Relaxed structures: Cu2In2SeS3

In Cu2In2SeS3, one Cu atom in 8 was replaced by Ni, Zn or Ag. All runs used one cell of 32 atoms, in which the atoms and the lattice relaxed.

Ni substituting for Cu in Cu2In2SeS3 (C2), 1 in 8, spin-polarized, relaxed in PBEsol:
32
Lattice="5.542 -5.549 0.0004 -5.5416 -5.5486 0.0072 -5.535 0.0077 -11.1574" pbc="T T T"
In -2.738 -2.82 -11.151
Cu -5.622 -5.485 -11.074
Ni -0.087 -5.471 -11.084
In -8.278 -2.813 -11.114
S -4.361 -9.757 -9.797
S -6.753 -6.947 -9.758
S -1.152 -6.91 -9.802
S -4.314 -4.172 -9.758
Cu -5.45 -8.289 -8.46
Cu -5.451 -2.695 -8.458
In -8.345 -5.586 -8.388
In -2.771 -5.604 -8.397
S -4.147 -7.142 -6.99
Se -6.922 -3.937 -6.98
Se -1.381 -3.949 -6.968
S -4.155 -1.573 -6.966
In -5.509 -5.599 -5.579
Cu -2.857 -8.263 -5.496
In 0.025 -5.592 -5.543
Cu -2.857 -2.712 -5.494
S -1.569 -6.946 -4.166
S -3.99 -4.176 -4.183
S 1.567 -4.169 -4.169
S -1.545 -1.397 -4.186
Cu 2.877 -5.488 -2.855
In -0.035 -8.379 -2.794
Cu -2.705 -5.49 -2.846
In -0.017 -2.808 -2.789
S -1.357 -9.943 -1.356
Se 1.39 -6.73 -1.39
S -1.386 -4.352 -1.388
Se -4.187 -6.679 -1.34

Zn substituting for Cu in Cu2In2SeS3 (C2), 1 in 8, relaxed in PBEsol:
32
Lattice="5.5819 -5.5821 -0.0172 -5.589 -5.5891 0.0138 -5.5542 -0.0069 -11.2116" pbc="T T T"
Zn -0.025 -5.569 -11.183
Cu -5.648 -5.543 -11.131
In -2.748 -2.849 -11.125
S -4.318 -9.776 -9.78
S -6.776 -6.987 -9.798
S -1.232 -7.015 -9.79
S -4.366 -4.22 -9.799
Cu -5.5 -8.325 -8.472
Cu -5.472 -2.754 -8.467
In -8.36 -5.67 -8.369
In -2.824 -5.608 -8.385
S -4.177 -7.186 -7.009
Se -6.97 -3.972 -6.992
Se -1.374 -3.969 -6.997
S -4.179 -1.602 -6.997
In -5.548 -5.642 -5.586
In 0.044 -5.638 -5.588
Cu -2.875 -8.322 -5.529
Cu -2.868 -2.736 -5.524
S -1.569 -6.997 -4.214
S -3.999 -4.21 -4.216
S 1.593 -4.199 -4.22
S -1.567 -1.399 -4.215
In 0.005 -8.408 -2.871
Cu -2.672 -5.505 -2.905
Cu 2.879 -5.544 -2.897
In -0.053 -2.877 -2.876
S -1.423 -9.929 -1.424
Se -4.153 -6.816 -1.449
Se 1.381 -6.751 -1.418
S -1.382 -4.399 -1.406
In -2.773 -2.847 -0.031

Ag substituting for Cu in Cu2In2SeS3 (C2), 1 in 8, relaxed in PBEsol:
32
Lattice="5.578 -5.5759 0.0008 -5.587 -5.5849 0.006 -5.5773 0.0024 -11.2448" pbc="T T T"
Cu -5.667 -5.52 -11.16
Ag -0.11 -5.514 -11.154
In -8.346 -2.852 -11.224
In -2.766 -2.831 -11.236
S -6.81 -6.988 -9.846
S -4.347 -4.206 -9.848
S -4.272 -9.686 -9.701
S -1.309 -7.108 -9.701
Cu -5.518 -8.245 -8.46
Cu -5.462 -2.797 -8.459
In -8.35 -5.63 -8.411
In -2.858 -5.636 -8.422
Se -1.416 -3.967 -7.053
S -4.209 -7.148 -6.969
Se -6.951 -3.998 -6.965
S -4.159 -1.596 -7.041
In 0.02 -5.623 -5.674
Cu -2.879 -8.308 -5.533
In -5.558 -5.633 -5.529
Cu -2.875 -2.734 -5.544
S -1.543 -6.965 -4.263
S 1.532 -4.209 -4.272
S -4.009 -4.179 -4.2
S -1.572 -1.434 -4.204
Cu 2.805 -5.543 -2.954
Cu -2.651 -5.493 -2.935
In -0.028 -8.372 -2.848
In -0.029 -2.873 -2.843
S -1.506 -9.88 -1.546
Se -4.111 -6.823 -1.517
Se 1.397 -6.766 -1.392
S -1.392 -4.387 -1.397
